Relaxed structures: CrFeCo2

Films of CrFeCo2 with (100) faces were cut to different thicknesses. Each has the bulk's composition, and bare surfaces. The in-plane lattice was held at the bulk's, and all atoms relaxed.

The (100) surface of CrFeCo2 (I-4m2), 3.5 Å film, spin-polarized, relaxed in PBEsol:
8
Lattice="6.9937 0 0 0 3.462 0 0 0 14.7309" pbc="T T F"
Cr 3.25 1.731 6.038
Fe 5.591 0 6.287
Co 1.522 0 6.844
Co 0.128 1.731 6.888
Co 3.625 0 7.843
Co 5.019 1.731 7.887
Fe 2.094 1.731 8.444
Cr 6.747 0 8.692

The (100) surface of CrFeCo2 (I-4m2), 5.2 Å film, spin-polarized, relaxed in PBEsol (doubtful):
12
Lattice="6.9937 0 0 0 3.462 0 0 0 16.4618" pbc="T T F"
Fe 5.282 0 6.533
Co 0.018 1.731 6.52
Cr 3.469 1.731 6.497
Co 1.703 0 6.565
Cr 0.002 0 8.231
Co 3.508 0 8.231
Fe 1.765 1.731 8.231
Co 5.252 1.731 8.231
Co 1.703 0 9.897
Fe 5.282 0 9.929
Co 0.018 1.731 9.942
Cr 3.469 1.731 9.965

The (100) surface of CrFeCo2 (I-4m2), 6.9 Å film, spin-polarized, relaxed in PBEsol (doubtful):
16
Lattice="6.9937 0 0 0 3.462 0 0 0 18.1927" pbc="T T F"
Co 0.04 1.731 6.52
Cr 3.463 1.731 6.478
Co 1.684 0 6.597
Fe 5.309 0 6.562
Cr 0.001 0 8.249
Co 3.489 0 8.188
Fe 1.746 1.731 8.243
Co 5.248 1.731 8.197
Fe 5.243 0 9.95
Cr 3.498 1.731 9.943
Co 1.752 0 9.996
Co 6.986 1.731 10.005
Fe 1.812 1.731 11.63
Co 5.181 1.731 11.596
Co 3.537 0 11.672
Cr 6.959 0 11.715
